Relaxed structures: BaMgAu2Zn2

One point defect at a time was put into BaMgAu2Zn2: Zn vacancy; O interstitial. The perfect cell has 24 atoms. Its lattice was held, and the atoms relaxed.

BaMgAu2Zn2 (C2/m), relaxed in r2SCAN:
{"group": "C2/m", "cell": {"a": 7.838, "b": 4.525, "c": 7.611, "beta": 90.0}, "sites": [["Au", "4i", 0.1666, 0.5, 0.6837], ["Ba", "2a", 0, 0, 0], ["Mg", "2c", 0, 0, 0.5], ["Zn", "4i", 0.1667, 0.5, 0.323]]}

BaMgAu2Zn2 (C2/m), relaxed in PBEsol:
{"group": "C2/m", "cell": {"a": 7.803, "b": 4.505, "c": 7.465, "beta": 90.0}, "sites": [["Au", "4i", 0.1665, 0.5, 0.6856], ["Ba", "2a", 0, 0, 0], ["Mg", "2c", 0, 0, 0.5], ["Zn", "4i", 0.1668, 0.5, 0.3198]]}

BaMgAu2Zn2 (C2/m), relaxed in r2SCAN+D3(BJ)-ATM:
{"group": "C2/m", "cell": {"a": 7.809, "b": 4.508, "c": 7.562, "beta": 90.0}, "sites": [["Au", "4i", 0.1666, 0.5, 0.6844], ["Ba", "2a", 0, 0, 0], ["Mg", "2c", 0, 0, 0.5], ["Zn", "4i", 0.1668, 0.5, 0.3224]]}

A neutral Zn vacancy in BaMgAu2Zn2 (C2/m), 24-atom cell, relaxed in r2SCAN:
23
Lattice="-4.5254 0 -7.6108 4.5254 0 -7.6108 4.5254 -7.8383 0" pbc="T T T"
Mg 4.525 -7.767 -11.385
Mg 2.339 -3.955 -11.377
Zn 0 -5.188 -10.104
Zn -2.235 -1.326 -10.1
Zn 2.235 -1.326 -10.1
Au 2.207 -6.562 -10.034
Au 6.844 -6.562 -10.034
Au 0 -2.613 -9.99
Au 4.525 -2.55 -10.032
Ba 4.525 -7.808 -7.634
Ba 2.287 -3.922 -7.615
Ba 6.764 -3.922 -7.615
Ba 4.525 -0.003 -7.606
Au 4.525 -5.222 -5.229
Zn 0 -2.62 -5.161
Au -2.261 -1.311 -5.238
Au 2.261 -1.311 -5.238
Zn 2.256 -6.531 -5.132
Zn 6.795 -6.531 -5.132
Au 0 -5.228 -5.089
Zn 4.525 -2.609 -5.116
Mg 0 -0.011 -3.89
Mg 2.186 -3.955 -3.766

A neutral Zn vacancy in BaMgAu2Zn2 (C2/m), 24-atom cell, relaxed in PBEsol:
23
Lattice="-4.5051 0 -7.4647 4.5051 0 -7.4647 4.5051 -7.8031 0" pbc="T T T"
Mg 4.505 -7.74 -11.164
Mg 2.321 -3.931 -11.16
Zn 0 -5.171 -9.876
Zn -2.229 -1.317 -9.875
Zn 2.229 -1.317 -9.875
Au 2.211 -6.525 -9.831
Au 6.8 -6.525 -9.831
Au 0 -2.602 -9.787
Au 4.505 -2.552 -9.832
Ba 4.505 -7.769 -7.485
Ba 2.28 -3.909 -7.471
Ba 6.73 -3.909 -7.471
Ba 4.505 -0.001 -7.463
Au -2.251 -1.306 -5.15
Au 2.251 -1.306 -5.15
Zn 2.246 -6.502 -5.061
Zn 6.764 -6.502 -5.061
Au 4.505 -5.197 -5.134
Zn 0 -2.61 -5.096
Au 0 -5.204 -4.987
Zn 4.505 -2.597 -5.043
Mg 0 -0.011 -3.803
Mg 2.184 -3.931 -3.695

A neutral Zn vacancy in BaMgAu2Zn2 (C2/m), 24-atom cell, relaxed in r2SCAN+D3(BJ)-ATM:
23
Lattice="-4.5083 0 -7.5615 4.5083 0 -7.5615 4.5083 -7.8086 0" pbc="T T T"
Ba 0 -0.001 -15.12
Mg 4.508 -7.741 -11.311
Mg 2.326 -3.937 -11.305
Au 2.209 -6.532 -9.964
Au 6.808 -6.532 -9.964
Zn 0 -5.172 -10.03
Au 4.508 -2.552 -9.965
Zn -2.229 -1.319 -10.03
Zn 2.229 -1.319 -10.03
Au 0 -2.603 -9.921
Ba 4.508 -7.774 -7.587
Ba 2.281 -3.911 -7.568
Ba 6.736 -3.911 -7.568
Au 4.508 -5.202 -5.196
Au -2.252 -1.306 -5.208
Au 2.252 -1.306 -5.209
Zn 2.247 -6.507 -5.104
Zn 6.769 -6.507 -5.104
Zn 0 -2.611 -5.136
Zn 4.508 -2.599 -5.089
Au 0 -5.208 -5.047
Mg 0 -0.01 -3.863
Mg 2.182 -3.937 -3.743

A neutral O interstitial in BaMgAu2Zn2 (C2/m), 24-atom cell, relaxed in r2SCAN:
25
Lattice="-4.5254 0 -7.6108 4.5254 0 -7.6108 4.5254 -7.8383 0" pbc="T T T"
Au 2.247 -1.363 -12.708
Mg 2.247 -3.89 -11.373
Mg -0.004 -0.005 -11.425
Au 2.247 -6.531 -10.216
Au 6.773 -6.525 -10.138
Zn -0.031 -5.206 -10.094
Zn 4.525 -5.206 -10.094
Au -0.019 -2.6 -10.001
Au 4.514 -2.6 -10.001
Zn 2.247 -1.299 -10.008
Ba 0.114 -7.756 -7.617
Ba 4.38 -7.756 -7.617
Ba 2.247 -4.056 -7.611
Ba 6.773 -3.905 -7.609
O 2.247 -6.518 -7.21
Zn 2.247 -6.529 -5.258
Au 2.247 -1.316 -5.25
Zn 6.773 -6.556 -5.241
Zn 0.001 -2.586 -5.16
Zn 4.494 -2.586 -5.16
Au -0.067 -5.177 -5.144
Au 4.562 -5.177 -5.144
Mg 2.247 -3.904 -3.83
Mg -0.027 -0.005 -3.814
Zn 2.247 -1.319 -2.53

A neutral O interstitial in BaMgAu2Zn2 (C2/m), 24-atom cell, relaxed in PBEsol:
25
Lattice="-4.5051 0 -7.4647 4.5051 0 -7.4647 4.5051 -7.8031 0" pbc="T T T"
Au 2.237 -1.347 -12.477
Mg 2.237 -3.875 -11.16
Mg -0.007 -0.003 -11.209
Au 2.237 -6.5 -9.992
Au 6.742 -6.496 -9.924
Zn -0.031 -5.184 -9.87
Zn 4.505 -5.184 -9.87
Au -0.018 -2.588 -9.795
Au 4.492 -2.588 -9.795
Zn 2.237 -1.291 -9.785
Ba 0.111 -7.722 -7.469
Ba 4.363 -7.722 -7.469
Ba 2.237 -4.034 -7.462
Ba 6.742 -3.889 -7.461
O 2.237 -6.487 -7.128
Zn 2.237 -6.499 -5.168
Zn 6.742 -6.523 -5.156
Au 2.237 -1.309 -5.166
Au -0.059 -5.159 -5.058
Au 4.534 -5.159 -5.058
Zn -0.002 -2.577 -5.084
Zn 4.476 -2.577 -5.084
Mg 2.237 -3.886 -3.756
Mg -0.024 -0.003 -3.744
Zn 2.237 -1.311 -2.46

A neutral O interstitial in BaMgAu2Zn2 (C2/m), 24-atom cell, relaxed in r2SCAN+D3(BJ)-ATM:
25
Lattice="-4.5083 0 -7.5615 4.5083 0 -7.5615 4.5083 -7.8086 0" pbc="T T T"
Au 2.239 -1.355 -12.631
Mg -0.005 -0.005 -11.352
Mg 2.239 -3.876 -11.3
Au 2.239 -6.506 -10.14
Au 6.747 -6.5 -10.063
Zn -0.031 -5.186 -10.021
Zn 4.508 -5.186 -10.021
Au -0.019 -2.59 -9.931
Au 4.496 -2.59 -9.931
Zn 2.239 -1.294 -9.937
Ba 0.107 -7.731 -7.568
Ba 4.371 -7.731 -7.568
Ba 2.239 -4.031 -7.562
Ba 6.747 -3.89 -7.559
O 2.239 -6.492 -7.176
Zn 2.239 -6.504 -5.226
Zn 6.747 -6.53 -5.21
Au 2.239 -1.31 -5.224
Au -0.065 -5.159 -5.116
Au 4.542 -5.159 -5.116
Zn 0 -2.577 -5.132
Zn 4.477 -2.577 -5.132
Mg 2.239 -3.889 -3.805
Mg -0.026 -0.005 -3.791
Zn 2.239 -1.314 -2.509
